Relaxed structures: HfZrS6

In HfZrS6, every S atom was replaced by O or Se. Each began in the structure of HfZrS6, and the atoms and the lattice relaxed within its symmetry.

HfZrO6 (Pm), relaxed in rev-vdW-DF2 (VASP):
{"group": "Pm", "cell": {"a": 4.037, "b": 3.249, "c": 7.104, "beta": 97.06}, "sites": [["Hf", "1a", 0.7858, 0, 0.6652], ["O", "1a", 0.2607, 0, 0.5484], ["O", "1a", 0.3621, 0, 0.1665], ["O", "1a", 0.989, 0, 0.1684], ["O", "1b", 0.0115, 0.5, 0.8287], ["O", "1b", 0.6362, 0.5, 0.8309], ["O", "1b", 0.7403, 0.5, 0.4563], ["Zr", "1b", 0.2144, 0.5, 0.3356]]}

HfZrSe6 (Pm), relaxed in r2SCAN+D3(BJ) (VASP):
{"group": "Pm", "cell": {"a": 5.41, "b": 3.737, "c": 9.462, "beta": 97.53}, "sites": [["Hf", "1a", 0.7857, 0, 0.6569], ["Se", "1a", 0.2635, 0, 0.5556], ["Se", "1a", 0.3869, 0, 0.1669], ["Se", "1a", 0.9546, 0, 0.1727], ["Se", "1b", 0.0453, 0.5, 0.8251], ["Se", "1b", 0.6114, 0.5, 0.8305], ["Se", "1b", 0.738, 0.5, 0.4485], ["Zr", "1b", 0.2147, 0.5, 0.3437]]}

HfZrSe6 (Pm), relaxed in rev-vdW-DF2 (VASP):
{"group": "Pm", "cell": {"a": 5.4, "b": 3.728, "c": 9.444, "beta": 97.3}, "sites": [["Hf", "1a", 0.7853, 0, 0.659], ["Se", "1a", 0.2634, 0, 0.5566], ["Se", "1a", 0.3935, 0, 0.1647], ["Se", "1a", 0.9501, 0, 0.172], ["Se", "1b", 0.05, 0.5, 0.8264], ["Se", "1b", 0.6045, 0.5, 0.833], ["Se", "1b", 0.738, 0.5, 0.4469], ["Zr", "1b", 0.2152, 0.5, 0.3414]]}

HfZrSe6 (Pm), held on the lattice of HfZrS6, relaxed in r2SCAN+D3(BJ) (VASP):
{"group": "Pm", "cell": {"a": 5.111, "b": 3.608, "c": 8.972, "beta": 97.3}, "sites": [["Hf", "1a", 0.787, 0, 0.6685], ["Se", "1a", 0.2627, 0, 0.558], ["Se", "1a", 0.414, 0, 0.1511], ["Se", "1a", 0.9208, 0, 0.1585], ["Se", "1b", 0.0657, 0.5, 0.8386], ["Se", "1b", 0.6044, 0.5, 0.8523], ["Se", "1b", 0.7359, 0.5, 0.4459], ["Zr", "1b", 0.2095, 0.5, 0.327]]}

HfZrSe6 (Pm), held on the lattice of HfZrS6, relaxed in rev-vdW-DF2 (VASP):
{"group": "Pm", "cell": {"a": 5.107, "b": 3.605, "c": 8.967, "beta": 97.19}, "sites": [["Hf", "1a", 0.7905, 0, 0.6739], ["Se", "1a", 0.2645, 0, 0.5582], ["Se", "1a", 0.4143, 0, 0.1472], ["Se", "1a", 0.9178, 0, 0.1578], ["Se", "1b", 0.0797, 0.5, 0.8412], ["Se", "1b", 0.587, 0.5, 0.8509], ["Se", "1b", 0.7365, 0.5, 0.4454], ["Zr", "1b", 0.2096, 0.5, 0.3255]]}
